Relaxed structures: PtSn

In PtSn, every Pt atom was replaced by Co, Cu, Rh or Au. Each began in the structure of PtSn, and the atoms and the lattice relaxed within its symmetry.

CoSn (P63/mmc), spin-polarized, relaxed in PBE:
{"group": "P6_3/mmc", "cell": {"a": 4.059, "c": 4.913}, "sites": [["Co", "2a", 0, 0, 0], ["Sn", "2c", "1/3", "2/3", 0.25]]}

RhSn (P63/mmc), relaxed in PBE:
{"group": "P6_3/mmc", "cell": {"a": 3.954, "c": 5.776}, "sites": [["Rh", "2a", 0, 0, 0], ["Sn", "2c", "1/3", "2/3", 0.25]]}

RhSn (P63/mmc), held on the lattice of PtSn, relaxed in PBE:
{"group": "P6_3/mmc", "cell": {"a": 4.183, "c": 5.513}, "sites": [["Rh", "2a", 0, 0, 0], ["Sn", "2c", "1/3", "2/3", 0.25]]}
